Relaxed structures: Pt2AuZn3

Hydrostatic pressure was applied to Pt2AuZn3. The atoms and the lattice relaxed at each pressure.

Pt2AuZn3 (P4/mmm), relaxed in r2SCAN (our DFT code):
{"group": "P4/mmm", "cell": {"a": 2.854, "c": 10.814}, "sites": [["Au", "1a", 0, 0, 0], ["Pt", "2g", 0, 0, 0.3382], ["Zn", "1d", 0.5, 0.5, 0.5], ["Zn", "2h", 0.5, 0.5, 0.1803]]}

Pt2AuZn3 (P4/mmm), relaxed in PBEsol (our DFT code):
{"group": "P4/mmm", "cell": {"a": 2.83, "c": 10.823}, "sites": [["Au", "1a", 0, 0, 0], ["Pt", "2g", 0, 0, 0.3381], ["Zn", "1d", 0.5, 0.5, 0.5], ["Zn", "2h", 0.5, 0.5, 0.1794]]}

Pt2AuZn3 (P4/mmm), relaxed in AM05 (VASP):
{"group": "P4/mmm", "cell": {"a": 2.824, "c": 10.834}, "sites": [["Au", "1a", 0, 0, 0], ["Pt", "2g", 0, 0, 0.3382], ["Zn", "1d", 0.5, 0.5, 0.5], ["Zn", "2h", 0.5, 0.5, 0.1794]]}

Pt2AuZn3 (P4/mmm), relaxed in r2SCAN+D3(BJ)-ATM (our DFT code):
{"group": "P4/mmm", "cell": {"a": 2.847, "c": 10.784}, "sites": [["Au", "1a", 0, 0, 0], ["Pt", "2g", 0, 0, 0.3381], ["Zn", "1d", 0.5, 0.5, 0.5], ["Zn", "2h", 0.5, 0.5, 0.18]]}

Pt2AuZn3 (P4/mmm), relaxed in OFR2 (VASP):
{"group": "P4/mmm", "cell": {"a": 2.834, "c": 10.843}, "sites": [["Au", "1a", 0, 0, 0], ["Pt", "2g", 0, 0, 0.338], ["Zn", "1d", 0.5, 0.5, 0.5], ["Zn", "2h", 0.5, 0.5, 0.1796]]}

Pt2AuZn3 (P4/mmm), relaxed in HSE06 (our DFT code):
{"group": "P4/mmm", "cell": {"a": 2.854, "c": 10.965}, "sites": [["Au", "1a", 0, 0, 0], ["Pt", "2g", 0, 0, 0.3393], ["Zn", "1d", 0.5, 0.5, 0.5], ["Zn", "2h", 0.5, 0.5, 0.183]]}

Pt2AuZn3 (P4/mmm), at 1.5 GPa, relaxed in r2SCAN (our DFT code):
{"group": "P4/mmm", "cell": {"a": 2.847, "c": 10.772}, "sites": [["Au", "1a", 0, 0, 0], ["Pt", "2g", 0, 0, 0.338], ["Zn", "1d", 0.5, 0.5, 0.5], ["Zn", "2h", 0.5, 0.5, 0.1799]]}

Pt2AuZn3 (P4/mmm), at 1.5 GPa, relaxed in PBEsol (our DFT code):
{"group": "P4/mmm", "cell": {"a": 2.823, "c": 10.784}, "sites": [["Au", "1a", 0, 0, 0], ["Pt", "2g", 0, 0, 0.3379], ["Zn", "1d", 0.5, 0.5, 0.5], ["Zn", "2h", 0.5, 0.5, 0.179]]}

Pt2AuZn3 (P4/mmm), at 1.5 GPa, relaxed in AM05 (VASP):
{"group": "P4/mmm", "cell": {"a": 2.817, "c": 10.796}, "sites": [["Au", "1a", 0, 0, 0], ["Pt", "2g", 0, 0, 0.338], ["Zn", "1d", 0.5, 0.5, 0.5], ["Zn", "2h", 0.5, 0.5, 0.179]]}

Pt2AuZn3 (P4/mmm), at 1.5 GPa, relaxed in r2SCAN+D3(BJ)-ATM (our DFT code):
{"group": "P4/mmm", "cell": {"a": 2.841, "c": 10.742}, "sites": [["Au", "1a", 0, 0, 0], ["Pt", "2g", 0, 0, 0.3379], ["Zn", "1d", 0.5, 0.5, 0.5], ["Zn", "2h", 0.5, 0.5, 0.1795]]}

Pt2AuZn3 (P4/mmm), at 1.5 GPa, relaxed in OFR2 (VASP):
{"group": "P4/mmm", "cell": {"a": 2.827, "c": 10.801}, "sites": [["Au", "1a", 0, 0, 0], ["Pt", "2g", 0, 0, 0.3378], ["Zn", "1d", 0.5, 0.5, 0.5], ["Zn", "2h", 0.5, 0.5, 0.1791]]}

Pt2AuZn3 (P4/mmm), at 1.5 GPa, relaxed in HSE06 (our DFT code):
{"group": "P4/mmm", "cell": {"a": 2.847, "c": 10.915}, "sites": [["Au", "1a", 0, 0, 0], ["Pt", "2g", 0, 0, 0.3391], ["Zn", "1d", 0.5, 0.5, 0.5], ["Zn", "2h", 0.5, 0.5, 0.1824]]}

Pt2AuZn3 (P4/mmm), at 3 GPa, relaxed in r2SCAN (our DFT code):
{"group": "P4/mmm", "cell": {"a": 2.841, "c": 10.725}, "sites": [["Au", "1a", 0, 0, 0], ["Pt", "2g", 0, 0, 0.3379], ["Zn", "1d", 0.5, 0.5, 0.5], ["Zn", "2h", 0.5, 0.5, 0.1794]]}

Pt2AuZn3 (P4/mmm), at 3 GPa, relaxed in PBEsol (our DFT code):
{"group": "P4/mmm", "cell": {"a": 2.817, "c": 10.746}, "sites": [["Au", "1a", 0, 0, 0], ["Pt", "2g", 0, 0, 0.3378], ["Zn", "1d", 0.5, 0.5, 0.5], ["Zn", "2h", 0.5, 0.5, 0.1786]]}

Pt2AuZn3 (P4/mmm), at 3 GPa, relaxed in AM05 (VASP):
{"group": "P4/mmm", "cell": {"a": 2.81, "c": 10.765}, "sites": [["Au", "1a", 0, 0, 0], ["Pt", "2g", 0, 0, 0.3379], ["Zn", "1d", 0.5, 0.5, 0.5], ["Zn", "2h", 0.5, 0.5, 0.1787]]}

Pt2AuZn3 (P4/mmm), at 3 GPa, relaxed in r2SCAN+D3(BJ)-ATM (our DFT code):
{"group": "P4/mmm", "cell": {"a": 2.835, "c": 10.698}, "sites": [["Au", "1a", 0, 0, 0], ["Pt", "2g", 0, 0, 0.3378], ["Zn", "1d", 0.5, 0.5, 0.5], ["Zn", "2h", 0.5, 0.5, 0.1791]]}

Pt2AuZn3 (P4/mmm), at 3 GPa, relaxed in OFR2 (VASP):
{"group": "P4/mmm", "cell": {"a": 2.82, "c": 10.768}, "sites": [["Au", "1a", 0, 0, 0], ["Pt", "2g", 0, 0, 0.3377], ["Zn", "1d", 0.5, 0.5, 0.5], ["Zn", "2h", 0.5, 0.5, 0.1787]]}

Pt2AuZn3 (P4/mmm), at 3 GPa, relaxed in HSE06 (our DFT code):
{"group": "P4/mmm", "cell": {"a": 2.84, "c": 10.868}, "sites": [["Au", "1a", 0, 0, 0], ["Pt", "2g", 0, 0, 0.3389], ["Zn", "1d", 0.5, 0.5, 0.5], ["Zn", "2h", 0.5, 0.5, 0.1818]]}

Pt2AuZn3 (P4/mmm), at 4.5 GPa, relaxed in r2SCAN (our DFT code):
{"group": "P4/mmm", "cell": {"a": 2.836, "c": 10.68}, "sites": [["Au", "1a", 0, 0, 0], ["Pt", "2g", 0, 0, 0.3377], ["Zn", "1d", 0.5, 0.5, 0.5], ["Zn", "2h", 0.5, 0.5, 0.1789]]}

Pt2AuZn3 (P4/mmm), at 4.5 GPa, relaxed in PBEsol (our DFT code):
{"group": "P4/mmm", "cell": {"a": 2.811, "c": 10.71}, "sites": [["Au", "1a", 0, 0, 0], ["Pt", "2g", 0, 0, 0.3377], ["Zn", "1d", 0.5, 0.5, 0.5], ["Zn", "2h", 0.5, 0.5, 0.1783]]}

Pt2AuZn3 (P4/mmm), at 4.5 GPa, relaxed in AM05 (VASP):
{"group": "P4/mmm", "cell": {"a": 2.805, "c": 10.723}, "sites": [["Au", "1a", 0, 0, 0], ["Pt", "2g", 0, 0, 0.3378], ["Zn", "1d", 0.5, 0.5, 0.5], ["Zn", "2h", 0.5, 0.5, 0.1783]]}

Pt2AuZn3 (P4/mmm), at 4.5 GPa, relaxed in r2SCAN+D3(BJ)-ATM (our DFT code):
{"group": "P4/mmm", "cell": {"a": 2.83, "c": 10.655}, "sites": [["Au", "1a", 0, 0, 0], ["Pt", "2g", 0, 0, 0.3377], ["Zn", "1d", 0.5, 0.5, 0.5], ["Zn", "2h", 0.5, 0.5, 0.1787]]}

Pt2AuZn3 (P4/mmm), at 4.5 GPa, relaxed in OFR2 (VASP):
{"group": "P4/mmm", "cell": {"a": 2.814, "c": 10.732}, "sites": [["Au", "1a", 0, 0, 0], ["Pt", "2g", 0, 0, 0.3376], ["Zn", "1d", 0.5, 0.5, 0.5], ["Zn", "2h", 0.5, 0.5, 0.1784]]}

Pt2AuZn3 (P4/mmm), at 4.5 GPa, relaxed in HSE06 (our DFT code):
{"group": "P4/mmm", "cell": {"a": 2.834, "c": 10.822}, "sites": [["Au", "1a", 0, 0, 0], ["Pt", "2g", 0, 0, 0.3387], ["Zn", "1d", 0.5, 0.5, 0.5], ["Zn", "2h", 0.5, 0.5, 0.1813]]}
